Orthorhombic Cu6SnSb from first principles

The starting structure is that of Ag3Sn (Pmmn), with Ag replaced by Cu and half of the Sn replaced by Sb in one ordered arrangement.

The geometry is from PBE (GPAW, 550 eV cutoff) under symmetry constraints. Values from the machine-learned potential PET-OMAD-S and PBE+D3 (VASP) follow a separate relaxation.

Computing times, on virtual CPUs of a shared server
Method | k-points | One run
PBE (GPAW) | 9×7×8 | 2.3 min on 4 CPUs
PBE+D3 (VASP) | 9×7×8 | not given
r2SCAN (VASP) | 9×7×8 | not given
PET-OMAD-S | n/a | under 1 s on 1 CPU
One run is the wall time to compute the 8-atom cell from scratch, at fixed geometry with those k-points, plus any analysis of its bands, orbitals and charges, which differs between methods.

The density of states is a broadened average over interpolated bands, and can be 20% or more from the value at the Fermi level itself. The k-mesh alone can make changes of about 3% in the density of states, so its trend here is hardly resolved.

Property | Method and value
Formation energy (eV/atom) | PBE gives 0.029, PET-OMAD-S gives 0.023, PBE+D3 gives 0.023
Volume per atom (Å³) | PBE gives 14.86, PET-OMAD-S gives 14.02, PBE+D3 gives 14.04
Bulk modulus (GPa) | PET-OMAD-S gives 108
Density of states at E_F (states/eV per atom) | PBE gives 0.22, PBE+D3 gives 0.21
Highest phonon at Γ (cm⁻¹) | PET-OMAD-S gives 212

It has no band gap in PBE. Local-orbital BLYP in the program SIESTA disagrees on the bulk modulus, giving 59 GPa.

At 0 K, local-orbital BLYP in the program SIESTA finds no imaginary vibration at the zone centre. In PBE it is unstable against its elements.

{"space_group": "Pmm2 (No. 25)", "abc_angstrom": [4.333, 5.575, 4.92], "angles": [90, 90, 90], "sites": [["Cu", "1c", 0.5, 0, 0.7075], ["Cu", "1b", 0, 0.5, 0.3004], ["Cu", "2g", 0, 0.2513, 0.846], ["Cu", "2h", 0.5, 0.256, 0.1515], ["Sn", "1d", 0.5, 0.5, 0.6555], ["Sb", "1a", 0, 0, 0.3416]]}